Computed properties of Pb2Si6C7Ge (R3m)

This crystal was derived from Sn2Si6C7Ge (R3m; itself made from SiC by substitution) by replacing Sn by Pb.

We optimised the atoms and lattice with plane-wave r2SCAN in VASP, keeping the symmetry. For comparison we relaxed it with the machine-learned potential PET-OMAD-S.

Computing times, on virtual CPUs of a shared Intel Xeon server
Method | k-points | One run
r2SCAN (VASP) | 12×12×12 | 4.8 min on 16 CPUs
TASK (VASP) | 12×12×12 | 3.6 min on 16 CPUs
PET-OMAD-S | n/a | under 1 s on 1 CPU
One run is the wall time to compute the 16-atom cell from scratch, at fixed geometry with those k-points, plus any analysis of its bands, orbitals and charges, which differs between methods.

The formation energy's elemental references include diamond-cubic C. The density of states is a broadened average over interpolated bands, and can be 20% or more from the value at the Fermi level itself.

The crystal is trigonal (R3m). Its primitive cell in POSCAR format:
Pb2Si6C7Ge
1.0
1.6583 2.8723 0
-1.6583 2.8723 0
0 -1.9149 22.349
C Si Ge Pb
7 6 1 2
Direct
0.9719 0.9719 0.9157
0.476 0.476 0.4281
0.0948 0.0948 0.2844
0.7119 0.7119 0.1358
0.8456 0.8456 0.5369
0.3423 0.3423 0.027
0.5494 0.5494 0.6482
0.8738 0.8738 0.6214
0.3707 0.3707 0.112
0.5775 0.5775 0.7324
0.0005 0.0005 0.0014
0.5033 0.5033 0.5099
0.297 0.297 0.8909
0.2616 0.2616 0.7849
0.7467 0.7467 0.24
0.1279 0.1279 0.3837

Formation energy (eV/atom): r2SCAN gives 0.461, PET-OMAD-S gives 0.483
Volume per atom (Å³): r2SCAN gives 13.31, PET-OMAD-S gives 13.21
Density of states within 0.4 eV of E_F (states/eV per atom): r2SCAN gives 0.10

It has no band gap in r2SCAN. The tight-binding model GFN1-xTB disagrees on the band gap, giving 0.40 eV.

At 0 K, PET-OMAD-S finds a vibration that is very soft or unstable. In r2SCAN it is unstable against its elements.